Relaxed structures: MgCdZnO3

In MgCdZnO3, one Mg atom in 6 was replaced by Ca, Y or Ag. All runs used one cell of 36 atoms, in which the atoms and the lattice relaxed.

MgCdZnO3 (C2/m), relaxed in r2SCAN:
{"group": "C2/m", "cell": {"a": 13.779, "b": 3.088, "c": 6.254, "beta": 103.21}, "sites": [["Cd", "4i", 0.1685, 0, 0.0898], ["Mg", "4i", 0.0002, 0.5, 0.7427], ["O", "2a", 0, 0, 0], ["O", "2c", 0, 0, 0.5], ["O", "4i", 0.1586, 0.5, 0.8067], ["O", "4i", 0.1603, 0.5, 0.3543], ["Zn", "4i", 0.1607, 0, 0.5757]]}

MgCdZnO3 (C2/m), relaxed in PBEsol:
{"group": "C2/m", "cell": {"a": 13.732, "b": 3.087, "c": 6.253, "beta": 103.18}, "sites": [["Cd", "4i", 0.1686, 0, 0.089], ["Mg", "4i", 0, 0.5, 0.2576], ["O", "2a", 0, 0, 0], ["O", "2c", 0, 0, 0.5], ["O", "4i", 0.1589, 0.5, 0.8062], ["O", "4i", 0.1615, 0.5, 0.3545], ["Zn", "4i", 0.1619, 0, 0.5763]]}

Ca substituting for Mg in MgCdZnO3 (C2/m), 1 in 6, relaxed in r2SCAN:
36
Lattice="1.4457 3.1123 -6.1311 -6.9151 -1.5556 -0.0111 -1.4456 6.2206 6.129" pbc="T T T"
Ca -5.831 3.109 -4.591
O -3.574 3.098 -3.912
Zn -1.462 3.099 -3.525
O 0.712 3.032 -3.02
O -6.208 4.741 -3
Zn -4.073 1.534 -2.589
Zn -4.065 4.69 -2.594
O -1.679 4.689 -2.174
O -1.703 1.528 -2.145
Mg 0.382 1.527 -1.636
Mg 0.364 4.677 -1.547
O -4.446 -0.018 -1.189
O -4.44 3.13 -1.222
O -4.41 6.219 -1.181
Cd -2.207 3.126 -0.576
Cd -2.209 -0.015 -0.547
Cd -2.184 6.223 -0.549
O 0.011 3.212 -0.065
O -6.916 4.674 0.023
Cd -4.747 1.571 0.516
Cd -4.712 4.661 0.543
Cd -4.698 7.76 0.533
O -2.607 1.581 1.139
O -2.479 4.661 1.183
O -2.46 7.773 1.183
Mg -0.383 4.714 1.594
Mg -0.374 7.728 1.58
O -5.231 3.111 2.167
O -5.213 6.228 2.158
Zn -2.861 3.122 2.602
Zn -2.842 6.219 2.602
O -0.724 6.215 3.049
Zn -5.494 4.662 3.526
O -3.204 4.668 3.94
Mg -7.978 3.12 4.545
O -8.331 4.588 6.017

Ca substituting for Mg in MgCdZnO3 (C2/m), 1 in 6, relaxed in PBEsol:
36
Lattice="1.4421 3.1106 -6.1283 -6.8882 -1.555 -0.009 -1.4419 6.2183 6.1268" pbc="T T T"
Ca -5.805 3.108 -4.583
O -3.556 3.096 -3.91
Zn -1.453 3.099 -3.525
O 0.707 3.035 -3.021
O -6.183 4.735 -3.001
Zn -4.038 1.535 -2.584
Zn -4.033 4.686 -2.59
O -1.688 4.686 -2.174
O -1.712 1.527 -2.144
Mg 0.377 1.527 -1.632
Mg 0.362 4.676 -1.549
O -4.424 -0.017 -1.19
O -4.417 3.129 -1.224
O -4.39 6.216 -1.181
Cd -2.2 3.124 -0.57
Cd -2.202 -0.015 -0.541
Cd -2.178 6.22 -0.544
O 0.011 3.207 -0.063
O -6.888 4.671 0.024
Cd -4.728 1.569 0.514
Cd -4.692 4.659 0.54
Cd -4.679 7.758 0.532
O -2.599 1.58 1.142
O -2.475 4.658 1.186
O -2.456 7.769 1.187
Mg -0.38 4.71 1.595
Mg -7.257 6.172 1.571
O -5.197 3.11 2.17
O -5.178 6.226 2.161
Zn -2.864 3.12 2.598
Zn -2.848 6.217 2.598
O -0.722 6.213 3.05
Zn -5.461 4.661 3.53
O -3.205 4.666 3.938
Mg -7.952 3.119 4.543
O -8.302 4.589 6.023

Y substituting for Mg in MgCdZnO3 (C2/m), 1 in 6, relaxed in r2SCAN:
36
Lattice="1.4496 3.1118 -6.1403 -7.0162 -1.5565 -0.0315 -1.45 6.229 6.1429" pbc="T T T"
Y 1.081 4.662 -4.58
O -3.707 3.108 -3.954
Zn -1.523 3.085 -3.535
O -6.286 1.512 -3.075
Zn -4.136 1.512 -2.591
Zn -4.143 4.711 -2.59
O -1.7 1.539 -2.155
O -1.666 4.687 -2.194
Mg 0.384 1.539 -1.655
Mg 0.353 4.689 -1.495
O -4.537 3.123 -1.255
O -4.549 -0.014 -1.208
O -4.514 6.233 -1.221
Cd -2.277 -0.037 -0.593
Cd -2.277 3.151 -0.603
Cd -2.236 6.227 -0.557
O 0.003 3.168 -0.026
O -7.014 4.664 -0.004
Cd -4.764 1.593 0.495
Cd -4.762 4.68 0.54
Cd -4.724 7.741 0.522
O -2.58 1.565 1.159
O -2.486 4.658 1.198
O -2.471 7.791 1.207
Mg -0.382 4.741 1.591
Mg -0.374 7.709 1.561
O -5.295 3.111 2.159
O -5.335 6.233 2.156
Zn -2.945 3.149 2.61
Zn -2.834 6.221 2.603
O -7.736 4.668 3.029
O -7.727 1.603 3.077
Zn -5.635 4.673 3.51
O -3.141 4.675 3.963
Mg -8.09 3.118 4.54
O -8.448 4.633 6.063

Y substituting for Mg in MgCdZnO3 (C2/m), 1 in 6, relaxed in PBEsol:
36
Lattice="1.444 3.1113 -6.1395 -6.9742 -1.5562 -0.028 -1.4442 6.2265 6.1415" pbc="T T T"
Y -5.894 3.106 -4.601
O -3.676 3.108 -3.954
Zn -1.517 3.087 -3.537
O -6.247 1.515 -3.074
Zn -4.082 1.515 -2.585
Zn -4.095 4.705 -2.587
O -1.715 1.539 -2.155
O -1.676 4.684 -2.195
Mg 0.378 1.538 -1.653
Mg 0.35 4.688 -1.501
O -4.5 3.12 -1.259
O -4.513 -0.013 -1.207
O -4.478 6.231 -1.223
Cd -2.26 -0.037 -0.581
Cd -2.262 3.149 -0.594
Cd -2.224 6.226 -0.55
O 0.001 3.162 -0.024
O -6.971 4.663 -0.002
Cd -4.737 1.591 0.49
Cd -4.733 4.678 0.533
Cd -4.697 7.741 0.518
O -2.568 1.564 1.165
O -2.482 4.655 1.201
O -2.466 7.789 1.213
Mg -0.38 4.737 1.595
Mg -0.368 7.709 1.566
O -5.242 3.11 2.162
O -5.275 6.232 2.162
Zn -2.956 3.144 2.602
Zn -2.848 6.219 2.598
O -7.692 4.666 3.034
O -7.68 1.598 3.076
Zn -5.577 4.672 3.517
O -3.148 4.673 3.96
Mg -8.046 3.117 4.537
O -8.401 4.635 6.071

Ag substituting for Mg in MgCdZnO3 (C2/m), 1 in 6, spin-polarized, relaxed in r2SCAN:
36
Lattice="1.4473 3.0696 -6.0502 -7.0922 -1.5333 -0.0501 -1.4523 6.1505 6.0548" pbc="T T T"
O -3.546 3.039 -3.784
Zn -1.499 3.081 -3.498
O -6.359 1.51 -3.061
Zn -4.263 1.535 -2.598
Zn -4.248 4.606 -2.605
O -1.634 1.502 -2.103
O -1.635 4.633 -2.125
Mg 0.371 1.504 -1.553
Mg -6.719 3.105 -1.61
O -4.592 -0.013 -1.203
O -4.604 3.097 -1.212
O -4.556 6.149 -1.178
Cd -2.288 0.007 -0.558
Cd -2.299 3.075 -0.597
Cd -2.259 6.152 -0.573
O -0.004 3.123 -0.054
O -7.062 7.623 -0.097
O -7.086 4.618 -0.043
Cd -4.924 1.524 0.521
Cd -4.832 4.605 0.535
Cd -4.814 7.686 0.551
O -2.788 1.59 1.081
O -2.53 4.617 1.147
O -2.496 7.685 1.147
Ag -0.371 1.53 1.489
Mg -0.392 4.636 1.536
Mg -0.377 7.673 1.53
O -5.424 3.078 2.123
O -5.403 6.152 2.11
Zn -2.886 3.071 2.536
Zn -2.819 6.152 2.572
O -7.811 1.586 2.996
O -7.817 4.608 2.972
Zn -5.73 4.611 3.451
O -3.149 4.613 3.895
Mg -8.17 3.072 4.469

Ag substituting for Mg in MgCdZnO3 (C2/m), 1 in 6, spin-polarized, relaxed in PBEsol:
36
Lattice="1.4421 3.0707 -6.0475 -7.0687 -1.5321 -0.0496 -1.4467 6.1409 6.0461" pbc="T T T"
O -3.521 3.035 -3.779
Zn -1.484 3.081 -3.496
O -6.343 1.513 -3.063
Zn -4.237 1.537 -2.596
Zn -4.224 4.6 -2.608
O -1.634 1.497 -2.101
O -1.637 4.632 -2.124
Mg 0.373 4.639 -1.568
Mg 0.369 1.5 -1.546
O -4.572 -0.012 -1.209
O -4.586 3.095 -1.217
O -4.542 6.145 -1.184
Cd -2.283 0.008 -0.554
Cd -2.298 3.071 -0.598
Cd -2.255 6.147 -0.573
O -0.006 3.121 -0.052
O -7.059 4.617 -0.051
O -7.037 7.626 -0.092
Cd -4.914 1.516 0.518
Cd -4.815 4.6 0.525
Cd -4.795 7.682 0.545
O -2.787 1.591 1.078
O -2.53 4.615 1.145
O -2.489 7.678 1.142
Ag -0.371 1.527 1.486
Mg -0.392 4.625 1.529
Mg -0.372 7.665 1.527
O -5.379 3.077 2.127
O -5.365 6.144 2.108
Zn -2.913 3.066 2.527
Zn -2.828 6.144 2.563
O -7.779 1.576 2.978
O -7.791 4.599 2.966
Zn -5.698 4.606 3.448
O -3.145 4.604 3.889
Mg -8.143 3.066 4.46
